In3Ga5As7Sb (Pm)

In3Ga5As7Sb was built from In3Ga5P7Sb (Pm; itself made from GaP by substitution) by replacing P by As.

Method
We optimised the atoms and lattice with plane-wave r2SCAN in VASP, keeping the symmetry. For comparison we relaxed it with PBEsol (VASP) and the machine-learned potential PET-OMat-S.

Computing times, on virtual CPUs of a shared Intel Xeon server
Method | k-points | One run
r2SCAN (VASP) | 4×6×2 | 3.8 min on 8 CPUs
PBEsol (VASP) | 4×6×2 | 4.1 min on 4 CPUs
mBEEF (VASP) | 4×6×2 | 5.6 min on 4 CPUs
LAK (VASP) | 4×6×2 | 9.9 min on 4 CPUs
PET-OMat-S | n/a | under 1 s on 1 CPU
One run is the wall time to compute the 16-atom cell from scratch, at fixed geometry with those k-points, plus any analysis of its bands, orbitals and charges, which differs between methods.

Optical values are for the mean permittivity over polarisations, from direct transitions, broadened by 0.1 eV or more, and lack excitons, local fields and phonons. They have a k-mesh of their own (6×8×4), which can leave them a few per cent off. In tests on known crystals, the index and extinction at 193 nm were typically 0.1 off, and at times 0.6.

Structure
The crystal is monoclinic (Pm). Its primitive cell in extended XYZ format, in Å:
16
Lattice="7.2235 0 0.0028 0 4.1612 0 -2.4025 0 13.6668" pbc="T T T"
As 0.006 0 2.578
As 4.928 0 5.844
As -0.025 0 12.999
As 3.611 2.081 2.604
As 1.082 2.081 5.784
As -1.193 2.081 9.211
As 3.636 2.081 13.065
Ga 0.004 0 0.145
Ga 4.845 0 3.37
Ga 3.599 2.081 0.112
Ga 1.182 2.081 3.342
Ga 6.012 2.081 6.71
In 2.419 0 6.606
In -0.115 0 10.343
In 3.755 2.081 10.447
Sb 2.41 0 9.362

Ga has 4 As at 2.43 to 2.54 Å.

Properties
Formation energy (eV/atom): r2SCAN gives −0.350, PBEsol gives −0.200, PET-OMat-S gives −0.228
Volume per atom (Å³): r2SCAN gives 25.68, PBEsol gives 25.49, PET-OMat-S gives 26.79
Reflectance at 589 nm (%): r2SCAN gives 38.9, PBEsol gives 41.6
Refractive index at 589 nm: r2SCAN gives 4.08, PBEsol gives 4.04
Extinction coefficient at 193 nm: r2SCAN gives 2.49, PBEsol gives 2.43
Bulk modulus (GPa): PET-OMat-S gives 50

It has no band gap in r2SCAN. The tight-binding model GFN1-xTB has no result, as it failed a test of convergence.

Stability
At 0 K, PET-OMat-S finds no imaginary vibration in a supercell of 32 atoms.